Relaxed structures: NbMoRuPt

In NbMoRuPt, every Nb atom was replaced by Ti, Ta or W. Each began in the structure of NbMoRuPt, and the atoms and the lattice relaxed within its symmetry.

NbMoRuPt (Ama2), relaxed in PBEsol (our DFT code):
{"group": "Ama2", "cell": {"a": 4.98, "b": 7.014, "c": 7.003}, "sites": [["Mo", "4b", 0.25, 0.1231, 0.1194], ["Nb", "4a", 0, 0, 0.5089], ["Pt", "4b", 0.25, 0.2517, 0.7513], ["Ru", "4b", 0.25, 0.3732, 0.3704]]}

NbMoRuPt (Ama2), relaxed in SG4 (VASP):
{"group": "Ama2", "cell": {"a": 4.978, "b": 7.012, "c": 6.998}, "sites": [["Mo", "4b", 0.25, 0.123, 0.1196], ["Nb", "4a", 0, 0, 0.5086], ["Pt", "4b", 0.25, 0.2513, 0.7513], ["Ru", "4b", 0.25, 0.3732, 0.3705]]}

NbMoRuPt (Ama2), relaxed in r2SCAN+SOC (our DFT code):
{"group": "Ama2", "cell": {"a": 5.015, "b": 7.057, "c": 7.032}, "sites": [["Mo", "4b", 0.25, 0.1218, 0.1196], ["Nb", "4a", 0, 0, 0.509], ["Pt", "4b", 0.25, 0.2513, 0.7518], ["Ru", "4b", 0.25, 0.372, 0.3696]]}

NbMoRuPt (Ama2), relaxed in HSE06 (our DFT code):
{"group": "Ama2", "cell": {"a": 5.01, "b": 7.024, "c": 6.976}, "sites": [["Mo", "4b", 0.25, 0.1204, 0.1199], ["Nb", "4a", 0, 0, 0.5104], ["Pt", "4b", 0.25, 0.2512, 0.7529], ["Ru", "4b", 0.25, 0.3694, 0.3668]]}

NbMoRuPt (Ama2), relaxed in HSEsol+SOC (our DFT code):
{"group": "Ama2", "cell": {"a": 4.969, "b": 6.983, "c": 6.936}, "sites": [["Mo", "4b", 0.25, 0.1205, 0.1199], ["Nb", "4a", 0, 0, 0.5099], ["Pt", "4b", 0.25, 0.251, 0.7526], ["Ru", "4b", 0.25, 0.3701, 0.3676]]}

TiMoRuPt (Ama2), relaxed in PBEsol (our DFT code):
{"group": "Ama2", "cell": {"a": 4.887, "b": 6.985, "c": 6.932}, "sites": [["Mo", "4b", 0.25, 0.1235, 0.1194], ["Pt", "4b", 0.25, 0.256, 0.7533], ["Ru", "4b", 0.25, 0.372, 0.3664], ["Ti", "4a", 0, 0, 0.5109]]}

TiMoRuPt (Ama2), relaxed in SG4 (VASP):
{"group": "Ama2", "cell": {"a": 4.884, "b": 6.984, "c": 6.933}, "sites": [["Mo", "4b", 0.25, 0.1234, 0.1195], ["Pt", "4b", 0.25, 0.2554, 0.7532], ["Ru", "4b", 0.25, 0.3721, 0.3668], ["Ti", "4a", 0, 0, 0.5104]]}

TiMoRuPt (Ama2), relaxed in r2SCAN+SOC (our DFT code):
{"group": "Ama2", "cell": {"a": 4.927, "b": 7.029, "c": 6.955}, "sites": [["Mo", "4b", 0.25, 0.1221, 0.119], ["Pt", "4b", 0.25, 0.2567, 0.7544], ["Ru", "4b", 0.25, 0.3703, 0.3646], ["Ti", "4a", 0, 0, 0.512]]}

TiMoRuPt (Ama2), relaxed in HSE06 (our DFT code):
{"group": "Ama2", "cell": {"a": 4.913, "b": 7.039, "c": 6.887}, "sites": [["Mo", "4b", 0.25, 0.1198, 0.119], ["Pt", "4b", 0.25, 0.2589, 0.7556], ["Ru", "4b", 0.25, 0.3703, 0.3607], ["Ti", "4a", 0, 0, 0.5146]]}

TiMoRuPt (Ama2), relaxed in HSEsol+SOC (our DFT code):
{"group": "Ama2", "cell": {"a": 4.869, "b": 6.989, "c": 6.852}, "sites": [["Mo", "4b", 0.25, 0.1202, 0.1191], ["Pt", "4b", 0.25, 0.2581, 0.7552], ["Ru", "4b", 0.25, 0.3705, 0.3619], ["Ti", "4a", 0, 0, 0.5138]]}

TaMoRuPt (Ama2), relaxed in PBEsol (our DFT code):
{"group": "Ama2", "cell": {"a": 5.041, "b": 6.992, "c": 6.967}, "sites": [["Mo", "4b", 0.25, 0.1218, 0.1204], ["Pt", "4b", 0.25, 0.2503, 0.7516], ["Ru", "4b", 0.25, 0.3704, 0.3699], ["Ta", "4a", 0, 0, 0.5081]]}

TaMoRuPt (Ama2), relaxed in SG4 (VASP):
{"group": "Ama2", "cell": {"a": 5.042, "b": 6.993, "c": 6.967}, "sites": [["Mo", "4b", 0.25, 0.1217, 0.1205], ["Pt", "4b", 0.25, 0.2501, 0.7516], ["Ru", "4b", 0.25, 0.3704, 0.37], ["Ta", "4a", 0, 0, 0.5078]]}

TaMoRuPt (Ama2), relaxed in r2SCAN+SOC (our DFT code):
{"group": "Ama2", "cell": {"a": 5.079, "b": 7.027, "c": 6.988}, "sites": [["Mo", "4b", 0.25, 0.1206, 0.1206], ["Pt", "4b", 0.25, 0.25, 0.7523], ["Ru", "4b", 0.25, 0.3686, 0.3688], ["Ta", "4a", 0, 0, 0.5083]]}

TaMoRuPt (Ama2), relaxed in HSE06 (our DFT code):
{"group": "Ama2", "cell": {"a": 5.084, "b": 7.0, "c": 6.95}, "sites": [["Mo", "4b", 0.25, 0.1191, 0.1204], ["Pt", "4b", 0.25, 0.2503, 0.754], ["Ru", "4b", 0.25, 0.3634, 0.3656], ["Ta", "4a", 0, 0, 0.51]]}

TaMoRuPt (Ama2), relaxed in HSEsol+SOC (our DFT code):
{"group": "Ama2", "cell": {"a": 5.041, "b": 6.959, "c": 6.906}, "sites": [["Mo", "4b", 0.25, 0.1189, 0.1202], ["Pt", "4b", 0.25, 0.2503, 0.7537], ["Ru", "4b", 0.25, 0.3651, 0.3665], ["Ta", "4a", 0, 0, 0.5096]]}

WMoRuPt (Ama2), relaxed in PBEsol (our DFT code):
{"group": "Ama2", "cell": {"a": 4.962, "b": 7.0, "c": 6.875}, "sites": [["Mo", "4b", 0.25, 0.1239, 0.124], ["Pt", "4b", 0.25, 0.2489, 0.7494], ["Ru", "4b", 0.25, 0.3775, 0.3692], ["W", "4a", 0, 0, 0.5074]]}

WMoRuPt (Ama2), relaxed in SG4 (VASP):
{"group": "Ama2", "cell": {"a": 4.966, "b": 6.996, "c": 6.878}, "sites": [["Mo", "4b", 0.25, 0.1239, 0.1239], ["Pt", "4b", 0.25, 0.2487, 0.7494], ["Ru", "4b", 0.25, 0.3772, 0.3694], ["W", "4a", 0, 0, 0.5072]]}

WMoRuPt (Ama2), relaxed in r2SCAN+SOC (our DFT code):
{"group": "Ama2", "cell": {"a": 4.98, "b": 7.098, "c": 6.851}, "sites": [["Mo", "4b", 0.25, 0.1208, 0.1271], ["Pt", "4b", 0.25, 0.2474, 0.7495], ["Ru", "4b", 0.25, 0.3809, 0.3667], ["W", "4a", 0, 0, 0.5067]]}

WMoRuPt (Ama2), relaxed in HSE06 (our DFT code):
{"group": "Ama2", "cell": {"a": 4.937, "b": 7.144, "c": 6.781}, "sites": [["Mo", "4b", 0.25, 0.117, 0.1295], ["Pt", "4b", 0.25, 0.2454, 0.7504], ["Ru", "4b", 0.25, 0.3841, 0.3641], ["W", "4a", 0, 0, 0.506]]}

WMoRuPt (Ama2), relaxed in HSEsol+SOC (our DFT code):
{"group": "Ama2", "cell": {"a": 4.913, "b": 7.085, "c": 6.744}, "sites": [["Mo", "4b", 0.25, 0.1176, 0.1289], ["Pt", "4b", 0.25, 0.2456, 0.7504], ["Ru", "4b", 0.25, 0.3833, 0.3646], ["W", "4a", 0, 0, 0.5061]]}

WMoRuPt (Ama2), held on the lattice of NbMoRuPt, relaxed in r2SCAN (our DFT code):
{"group": "Ama2", "cell": {"a": 5.017, "b": 7.055, "c": 7.034}, "sites": [["Mo", "4b", 0.25, 0.1255, 0.1215], ["Pt", "4b", 0.25, 0.2496, 0.7494], ["Ru", "4b", 0.25, 0.376, 0.3696], ["W", "4a", 0, 0, 0.5095]]}

WMoRuPt (Ama2), held on the lattice of NbMoRuPt, relaxed in PBEsol (our DFT code):
{"group": "Ama2", "cell": {"a": 4.981, "b": 7.014, "c": 7.003}, "sites": [["Mo", "4b", 0.25, 0.1258, 0.1211], ["Pt", "4b", 0.25, 0.2502, 0.7494], ["Ru", "4b", 0.25, 0.3755, 0.3704], ["W", "4a", 0, 0, 0.5091]]}

WMoRuPt (Ama2), held on the lattice of NbMoRuPt, relaxed in SG4 (VASP):
{"group": "Ama2", "cell": {"a": 4.978, "b": 7.012, "c": 6.998}, "sites": [["Mo", "4b", 0.25, 0.1255, 0.1214], ["Pt", "4b", 0.25, 0.2497, 0.7495], ["Ru", "4b", 0.25, 0.3755, 0.3706], ["W", "4a", 0, 0, 0.5085]]}

WMoRuPt (Ama2), held on the lattice of NbMoRuPt, relaxed in r2SCAN+SOC (our DFT code):
{"group": "Ama2", "cell": {"a": 5.015, "b": 7.057, "c": 7.032}, "sites": [["Mo", "4b", 0.25, 0.1251, 0.1216], ["Pt", "4b", 0.25, 0.2495, 0.7494], ["Ru", "4b", 0.25, 0.376, 0.3697], ["W", "4a", 0, 0, 0.5093]]}

WMoRuPt (Ama2), held on the lattice of NbMoRuPt, relaxed in HSE06 (our DFT code):
{"group": "Ama2", "cell": {"a": 5.01, "b": 7.024, "c": 6.976}, "sites": [["Mo", "4b", 0.25, 0.1227, 0.1228], ["Pt", "4b", 0.25, 0.2473, 0.7503], ["Ru", "4b", 0.25, 0.3757, 0.3673], ["W", "4a", 0, 0, 0.5096]]}

WMoRuPt (Ama2), held on the lattice of NbMoRuPt, relaxed in HSEsol+SOC (our DFT code):
{"group": "Ama2", "cell": {"a": 4.969, "b": 6.983, "c": 6.936}, "sites": [["Mo", "4b", 0.25, 0.122, 0.1227], ["Pt", "4b", 0.25, 0.2475, 0.7505], ["Ru", "4b", 0.25, 0.3761, 0.3677], ["W", "4a", 0, 0, 0.5092]]}
